Relaxed structures: BeZnSe2

In BeZnSe2, a fraction x of the Zn atoms was replaced by Cd. Every composition used one cell of 16 atoms with 4 of these sites, and the atoms and the lattice relaxed.

Be4Zn3CdSe8 (P1), relaxed in PBEsol:
16
Lattice="6.5949 0.0004 -0.0013 0.0005 7.6921 -0.003 -0.0013 -0.0024 6.2994" pbc="T T T"
Be 0.504 4.81 0.015
Be 3.809 6.693 0.009
Se 2.623 4.923 0.707
Se 5.899 6.517 0.722
Se 3.004 0.852 0.93
Se 6.093 3.092 0.934
Be 2.818 0.967 3.15
Be 6.069 2.907 3.156
Zn 2.717 4.802 3.153
Zn 6.001 6.703 3.153
Se 0.643 1.068 3.687
Se 3.936 2.784 3.858
Se 0.453 4.692 4.071
Se 3.738 6.836 4.066
Cd 0.585 0.945 6.28
Zn 3.863 2.931 6.294

Be2ZnCdSe4 (Pc), relaxed in PBEsol:
{"group": "Pc", "cell": {"a": 6.359, "b": 6.645, "c": 10.04, "beta": 129.24}, "sites": [["Be", "2a", 0.128, 0.1706, 0.126], ["Be", "2a", 0.3759, 0.3208, 0.8745], ["Cd", "2a", 0.8743, 0.3383, 0.3763], ["Se", "2a", 0.04, 0.2966, 0.8896], ["Se", "2a", 0.2692, 0.1449, 0.6513], ["Se", "2a", 0.4486, 0.3521, 0.3605], ["Se", "2a", 0.7498, 0.1745, 0.0987], ["Zn", "2a", 0.6241, 0.1612, 0.6233]]}

Be4ZnCd3Se8 (P1), relaxed in PBEsol:
16
Lattice="6.6912 0.0028 -0.0034 0.0032 7.8714 0.0012 -0.0033 0.001 6.4143" pbc="T T T"
Be 0.525 4.924 0.02
Be 3.82 6.85 0.011
Se 5.961 6.664 0.597
Se 2.615 5.138 0.773
Se 3.004 0.784 0.991
Se 6.326 3.166 0.992
Be 2.849 0.996 3.209
Be 6.206 2.98 3.212
Zn 2.746 4.914 3.218
Cd 6.083 6.862 3.209
Se 0.699 1.185 3.806
Se 4.022 2.855 3.787
Se 0.513 4.706 4.195
Se 3.649 7.001 4.185
Cd 0.595 0.959 6.409
Cd 3.919 3.014 6.395
